Relaxed structures: Ni8GeSi7

The amount of Ag in Ni8GeSi7 was varied, by putting it in place of one Ni atom (site 4 of 6) in cells of 32 and 16 atoms. In each cell the atoms and the lattice relaxed.

Ni8GeSi7 (Cm), relaxed in r2SCAN:
{"group": "Cm", "cell": {"a": 11.206, "b": 6.664, "c": 5.173, "beta": 90.06}, "sites": [["Ge", "2a", 0.1678, 0, 0.1825], ["Ni", "2a", 0.0282, 0, 0.5129], ["Ni", "2a", 0.03, 0.5, 0.5051], ["Ni", "2a", 0.4683, 0.5, 0.0053], ["Ni", "2a", 0.469, 0, 0.0066], ["Ni", "4b", 0.2203, 0.2549, 0.4973], ["Ni", "4b", 0.2821, 0.2556, 0.9896], ["Si", "2a", 0.1653, 0.5, 0.1787], ["Si", "2a", 0.334, 0, 0.6794], ["Si", "2a", 0.335, 0.5, 0.6794], ["Si", "4b", 0.083, 0.2525, 0.8185], ["Si", "4b", 0.4156, 0.2508, 0.3196]]}

Ag substituting for Ni (site 4 of 6) in Ni8GeSi7 (Cm), 6.25% Ag, relaxed in r2SCAN:
32
Lattice="-0.0009 6.7584 0.0015 -5.6356 -3.3772 5.1834 5.6487 -3.3787 5.1963" pbc="T T T"
Si 0.794 1.704 0.999
Si 0.932 5.051 0.977
Ni 0.33 0.026 2.535
Ni 2.472 -1.721 2.647
Ni 2.491 1.725 2.607
Ni 0.354 3.35 2.578
Si -0.832 -1.69 3.42
Si -0.957 1.684 3.539
Si -3.848 0.113 4.203
Ge -3.813 3.28 4.192
Ge 1.914 0.016 4.251
Si 1.887 3.365 4.272
Ag -2.424 -1.651 5.229
Ni 3.185 -1.728 5.244
Ni -0.322 0.033 5.171
Ni 5.29 0.028 5.163
Ni 3.199 1.726 5.247
Ni -0.312 3.352 5.164
Ni 5.278 3.355 5.174
Ni -2.458 1.65 5.252
Si 0.938 -1.703 6.109
Si 0.97 1.708 6.133
Si -1.832 -3.464 6.926
Si 3.784 -3.384 6.857
Si 3.775 0.004 6.859
Si -1.822 0.091 6.933
Ni 0.335 -3.376 7.732
Ni 0.318 0.005 7.696
Ni 2.508 -5.038 7.798
Ni 2.5 -1.722 7.758
Si -0.957 -1.681 8.7
Si -0.912 -5.07 8.76

Ag substituting for Ni (site 4 of 6) in Ni8GeSi7 (Cm), 6.25% Ag, relaxed in PBEsol:
32
Lattice="-0.0004 6.7793 0.0013 -5.5755 -3.3883 5.17 5.5888 -3.3889 5.1839" pbc="T T T"
Si 0.766 1.709 0.988
Si 0.905 5.067 0.972
Ni 0.341 0.026 2.521
Ni 2.453 1.727 2.602
Ni 0.36 3.361 2.563
Ni 2.431 -1.725 2.652
Si -0.801 -1.693 3.421
Si -0.929 1.688 3.529
Ge 1.916 0.018 4.243
Si -3.789 0.109 4.193
Ge -3.752 3.293 4.186
Si 1.887 3.373 4.26
Ni -0.327 0.035 5.148
Ni 5.221 0.03 5.14
Ni -0.321 3.36 5.141
Ag -2.391 -1.655 5.224
Ni 3.164 -1.733 5.24
Ni -2.422 1.655 5.247
Ni 3.177 1.731 5.247
Ni 5.214 3.363 5.151
Si 0.91 -1.708 6.09
Si 0.943 1.712 6.12
Si 3.727 -3.396 6.844
Si 3.716 0.006 6.844
Si -1.834 -3.476 6.906
Si -1.82 0.09 6.916
Ni 0.341 -3.386 7.702
Ni 2.462 -1.725 7.744
Ni 0.329 0.003 7.667
Ni 2.468 -5.054 7.793
Si -0.88 -5.087 8.737
Si -0.929 -1.686 8.676

Ag substituting for Ni (site 4 of 6) in Ni8GeSi7 (Cm), 12.5% Ag, relaxed in r2SCAN (doubtful):
16
Lattice="0.0095 0.0035 5.271 5.7005 -3.3778 0.008 5.6991 3.3754 0.0124" pbc="T T T"
Ag 3.256 1.725 0.046
Ni 3.207 -1.733 0.064
Si 6.551 -1.672 1.027
Si 6.65 1.671 0.976
Si 3.858 -0.086 1.773
Si 9.572 0.084 1.786
Ni 8.232 -1.652 2.649
Ni 0.329 0.027 2.552
Ni 6.047 -0.026 2.603
Ni 8.199 1.652 2.647
Si 4.827 1.689 3.463
Si 4.747 -1.694 3.642
Ge 1.848 -0.084 4.265
Si 7.51 0.098 4.293
Ni 5.374 -0.004 5.261
Ni 11.067 0.014 5.285

Ag substituting for Ni (site 4 of 6) in Ni8GeSi7 (Cm), 12.5% Ag, relaxed in PBEsol:
16
Lattice="0.0095 0.003 5.2491 5.6305 -3.3943 0.0084 5.6298 3.3932 0.0122" pbc="T T T"
Ni 3.18 -1.741 0.074
Ag 3.224 1.735 0.057
Si 6.448 -1.681 1.017
Si 6.549 1.679 0.969
Si 3.787 -0.083 1.765
Si 9.435 0.083 1.782
Ni 0.341 0.026 2.532
Ni 8.117 -1.661 2.648
Ni 5.981 -0.025 2.581
Ni 8.084 1.662 2.646
Si 4.791 1.7 3.456
Si 4.713 -1.703 3.627
Ge 1.851 -0.08 4.252
Si 7.44 0.093 4.275
Ni 5.295 -0.002 5.227
Ni 10.923 0.012 5.25
